Relaxed structures: Ta2NbN3

In Ta2NbN3, every N atom was replaced by C or P. Each began in the structure of Ta2NbN3, and the atoms and the lattice relaxed within its symmetry.

Ta2NbC3 (P3), held on the lattice of Ta2NbN3, relaxed in PBEsol (VASP):
{"group": "P3", "cell": {"a": 5.185, "c": 5.791}, "sites": [["C", "3d", 0.3332, 0.0731, 0.4999], ["C", "3d", 0.3332, 0.0711, 0.0001], ["Nb", "1a", 0, 0, 0.2501], ["Nb", "1b", "1/3", "2/3", 0.4998], ["Ta", "1a", 0, 0, 0.75], ["Ta", "1b", "1/3", "2/3", 0.0003], ["Ta", "1c", "2/3", "1/3", 0.25], ["Ta", "1c", "2/3", "1/3", 0.75]]}
